Relaxed structures: RuP2

In RuP2, every Ru atom was replaced by Fe or Os. Each began in the structure of RuP2, and the atoms and the lattice relaxed within its symmetry.

RuP2 (Pnnm), relaxed in LDA (Quantum ESPRESSO):
{"group": "Pnnm", "cell": {"a": 5.077, "b": 5.839, "c": 2.85}, "sites": [["P", "4g", 0.1628, 0.3718, 0], ["Ru", "2a", 0, 0, 0]]}

RuP2 (Pnnm), relaxed in PBE (SIESTA):
{"group": "Pnnm", "cell": {"a": 5.153, "b": 5.935, "c": 2.907}, "sites": [["P", "4g", 0.1623, 0.3721, 0], ["Ru", "2a", 0, 0, 0]]}

FeP2 (Pnnm), relaxed in r2SCAN (GPAW):
{"group": "Pnnm", "cell": {"a": 4.938, "b": 5.643, "c": 2.724}, "sites": [["Fe", "2a", 0, 0, 0], ["P", "4g", 0.1709, 0.369, 0]]}

OsP2 (Pnnm), relaxed in LDA (Quantum ESPRESSO):
{"group": "Pnnm", "cell": {"a": 5.072, "b": 5.862, "c": 2.9}, "sites": [["Os", "2a", 0, 0, 0], ["P", "4g", 0.1626, 0.3716, 0]]}

FeP2 (Pnnm), held on the lattice of RuP2, relaxed in r2SCAN (GPAW):
{"group": "Pnnm", "cell": {"a": 5.122, "b": 5.906, "c": 2.9}, "sites": [["Fe", "2a", 0, 0, 0], ["P", "4g", 0.1724, 0.3719, 0]]}

FeP2 (Pnnm), held on the lattice of RuP2, relaxed in PBE (SIESTA):
{"group": "Pnnm", "cell": {"a": 5.153, "b": 5.935, "c": 2.907}, "sites": [["Fe", "2a", 0, 0, 0], ["P", "4g", 0.1728, 0.369, 0]]}
